Crystal record: CdMgSn2O6 (R3)

This crystal was derived from CdZnSn2O6 (R3; itself made from CdSnO3 by substitution) by replacing Zn by Mg.

How was it computed?
Structure relaxed by PBE in our DFT code. Also run on that structure: r2SCAN+rVV10 (VASP). Relaxed separately: the machine-learned potential MACE-MPA-0.

Computing times, on virtual CPUs of a shared Intel Xeon (Granite Rapids) server
Method | k-points | One run
PBE (our DFT code) | 7×7×7 | 2.2 min on 1 CPU
r2SCAN+rVV10 (VASP) | 7×7×7 | not given
MACE-MPA-0 | n/a | under 1 s on 1 CPU
One run is the wall time to compute the 10-atom cell from scratch, at fixed geometry with those k-points, plus any analysis of its bands, orbitals and charges, which differs between methods.

Where are the atoms?
The crystal is trigonal (R3). Its primitive cell in JSON:
{"lattice_angstrom": [[2.7246, 1.5731, 4.8813], [-2.7246, 1.5731, 4.8813], [0.0, -3.1462, 4.8813]], "species": ["O", "O", "O", "O", "O", "O", "Mg", "Cd", "Sn", "Sn"], "fractional": [[0.4464, 0.0684, 0.7549], [0.2082, 0.5562, 0.9824], [0.9824, 0.2082, 0.5562], [0.0684, 0.7549, 0.4464], [0.7549, 0.4464, 0.0684], [0.5562, 0.9824, 0.2082], [0.3577, 0.3577, 0.3577], [0.6297, 0.6297, 0.6297], [0.1493, 0.1493, 0.1493], [0.8467, 0.8467, 0.8467]]}

What is known of its stability?
At 0 K, PBE finds no imaginary vibration at the zone centre.

What does the calculation predict?
Property | PBE | MACE-MPA-0 | r2SCAN+rVV10
Band gap (eV) | 1.64 | n/a | 2.17
Formation energy (eV/atom) | −1.723 | −1.912 | n/a
Volume per atom (Å³) | 12.55 | 12.51 | n/a
Bulk modulus (GPa) | 131 | 134 | n/a
Shear modulus (GPa) | 56 | 56 | n/a

In PBE the gap is indirect; the valence edge is mainly O p.